Relaxed structures: Sc2MnS4

In Sc2MnS4, one Sc atom in 8 was replaced by Y or In. All runs used one cell of 28 atoms, in which the atoms and the lattice relaxed.

Sc2MnS4 (I41/amd), spin-polarized, not the ground state, relaxed in PBEsol:
{"group": "I4_1/amd", "origin": 2, "cell": {"a": 7.396, "c": 10.444}, "sites": [["Mn", "4a", 0, 0.25, 0.875], ["S", "16h", 0, 0.0108, 0.2551], ["Sc", "8d", 0, 0, 0.5]]}

Sc2MnS4 (I41/amd), spin-polarized, not the ground state, relaxed in r2SCAN:
{"group": "I4_1/amd", "origin": 2, "cell": {"a": 7.501, "c": 10.601}, "sites": [["Mn", "4a", 0, 0.25, 0.875], ["S", "16h", 0, 0.0132, 0.2565], ["Sc", "8d", 0, 0, 0.5]]}

Y substituting for Sc in Sc2MnS4 (I41/amd), 1 in 8, spin-polarized, not the ground state, relaxed in PBEsol:
{"group": "P2/m", "cell": {"a": 7.463, "b": 7.412, "c": 10.497, "beta": 90.56}, "sites": [["Mn", "2m", 0.251, 0, 0.876], ["Mn", "2n", 0.2467, 0.5, 0.6279], ["S", "2m", 0.0183, 0, 0.2439], ["S", "2m", 0.4919, 0, 0.2552], ["S", "2n", 0.0147, 0.5, 0.2444], ["S", "2n", 0.4921, 0.5, 0.2426], ["S", "4o", 0.2505, 0.2627, 0.0037], ["S", "4o", 0.2613, 0.2474, 0.4913], ["Sc", "1b", 0, 0.5, 0], ["Sc", "1e", 0.5, 0.5, 0], ["Sc", "1g", 0.5, 0, 0.5], ["Sc", "4o", 0.2549, 0.251, 0.2469], ["Y", "1c", 0, 0, 0.5]]}

Y substituting for Sc in Sc2MnS4 (I41/amd), 1 in 8, spin-polarized, not the ground state, relaxed in r2SCAN:
{"group": "P2/m", "cell": {"a": 7.567, "b": 7.522, "c": 10.655, "beta": 90.48}, "sites": [["Mn", "2m", 0.2508, 0, 0.8765], ["Mn", "2n", 0.2482, 0.5, 0.6276], ["S", "2m", 0.0202, 0, 0.2456], ["S", "2m", 0.4892, 0, 0.2564], ["S", "2n", 0.0164, 0.5, 0.2431], ["S", "2n", 0.489, 0.5, 0.2411], ["S", "4o", 0.2506, 0.2652, 0.0053], ["S", "4o", 0.2609, 0.2444, 0.4902], ["Sc", "1b", 0, 0.5, 0], ["Sc", "1e", 0.5, 0.5, 0], ["Sc", "1g", 0.5, 0, 0.5], ["Sc", "4o", 0.2544, 0.251, 0.247], ["Y", "1c", 0, 0, 0.5]]}

In substituting for Sc in Sc2MnS4 (I41/amd), 1 in 8, spin-polarized, not the ground state, relaxed in PBEsol:
{"group": "P2/m", "cell": {"a": 7.423, "b": 7.404, "c": 10.473, "beta": 90.25}, "sites": [["In", "1c", 0, 0, 0.5], ["Mn", "2m", 0.25, 0, 0.8747], ["Mn", "2n", 0.2464, 0.5, 0.6262], ["S", "2m", 0.0147, 0, 0.2503], ["S", "2m", 0.4909, 0, 0.2552], ["S", "2n", 0.0132, 0.5, 0.2444], ["S", "2n", 0.4915, 0.5, 0.2439], ["S", "4o", 0.2502, 0.2615, 0.0043], ["S", "4o", 0.255, 0.2431, 0.4931], ["Sc", "1b", 0, 0.5, 0], ["Sc", "1e", 0.5, 0.5, 0], ["Sc", "1g", 0.5, 0, 0.5], ["Sc", "4o", 0.2533, 0.2511, 0.2478]]}

In substituting for Sc in Sc2MnS4 (I41/amd), 1 in 8, spin-polarized, not the ground state, relaxed in r2SCAN:
{"group": "P2/m", "cell": {"a": 7.523, "b": 7.508, "c": 10.623, "beta": 90.18}, "sites": [["In", "1c", 0, 0, 0.5], ["Mn", "2m", 0.25, 0, 0.8747], ["Mn", "2n", 0.2473, 0.5, 0.6259], ["S", "2m", 0.016, 0, 0.2529], ["S", "2m", 0.4879, 0, 0.2565], ["S", "2n", 0.015, 0.5, 0.2431], ["S", "2n", 0.4884, 0.5, 0.2428], ["S", "4o", 0.2502, 0.2637, 0.0059], ["S", "4o", 0.2537, 0.2397, 0.4923], ["Sc", "1b", 0, 0.5, 0], ["Sc", "1e", 0.5, 0.5, 0], ["Sc", "1g", 0.5, 0, 0.5], ["Sc", "4o", 0.2525, 0.2509, 0.2484]]}
